Relaxed structures: InGaNAs

One point defect at a time was put into InGaNAs: Ga vacancy; Ga interstitial. The perfect cell has 32 atoms. Its lattice was held, and the atoms relaxed.

A neutral Ga interstitial in InGaNAs (Pmm2), 32-atom cell, relaxed in r2SCAN:
33
Lattice="-7.2441 0 5.3947 7.2441 0 5.3947 0 7.6688 -5.3947" pbc="T T T"
In 1.591 7.633 -3.753
N -1.519 5.827 -2.547
N 1.785 5.824 -2.53
Ga 0.137 5.713 -1.489
Ga 3.416 5.84 -1.486
Ga -3.128 5.976 -1.507
As -0.062 3.63 -0.316
As 3.566 3.961 0.006
As 0.068 7.604 0.004
In 1.654 3.317 1.553
In -1.737 3.846 1.65
In -5.317 4.078 1.604
In -1.326 0.098 1.709
In 5.386 3.885 1.824
In -1.817 7.61 1.77
N 0.533 4.824 2.514
N 5.368 1.909 2.758
N -5.261 2.237 2.759
N -2.267 5.671 2.784
N -1.751 2.007 2.881
Ga 1.875 6.03 2.907
N 1.829 1.72 2.961
Ga 3.67 1.924 3.801
Ga 0.001 1.868 3.931
Ga -3.53 2.081 3.856
Ga -0.691 5.451 3.871
As 0.453 7.443 4.448
As 3.684 3.962 5.12
As 4.044 0.077 5.292
As -3.623 0.162 5.362
As -0.073 3.758 5.438
In 2.096 0.584 6.824
Ga -0.001 1.904 8.921

A neutral Ga interstitial in InGaNAs (Pmm2), 32-atom cell, relaxed in PBEsol:
33
Lattice="-7.0728 0 5.4532 7.0728 0 5.4532 0 7.7026 -5.4532" pbc="T T T"
In 1.511 7.666 -3.756
N -1.512 5.861 -2.585
N 1.737 5.855 -2.542
Ga 0.106 5.736 -1.509
Ga 3.31 5.891 -1.45
Ga -3.109 5.96 -1.531
As -0.12 3.641 -0.33
As -3.328 3.953 -0.222
As 3.449 3.953 -0.026
As 0.024 7.625 -0.01
In 1.605 3.216 1.57
In -5.125 4.14 1.638
In -1.259 0.105 1.741
In -1.63 3.883 1.824
In 5.238 3.943 1.834
In -1.785 7.648 1.827
N 0.439 4.739 2.502
N 5.21 1.958 2.746
Ga 1.838 5.95 2.747
N -5.139 2.294 2.763
N -1.706 1.994 2.944
N -2.229 5.725 2.865
N 1.806 1.714 3.054
Ga 3.599 1.933 3.879
Ga -3.465 2.059 3.897
Ga -0.64 5.559 3.943
Ga 0.006 1.878 4.015
As 0.593 7.538 4.288
As -3.592 0.127 5.414
As 3.974 0.077 5.38
As -0.036 3.825 5.487
In 2.008 0.608 6.916
Ga -0.009 1.965 8.948
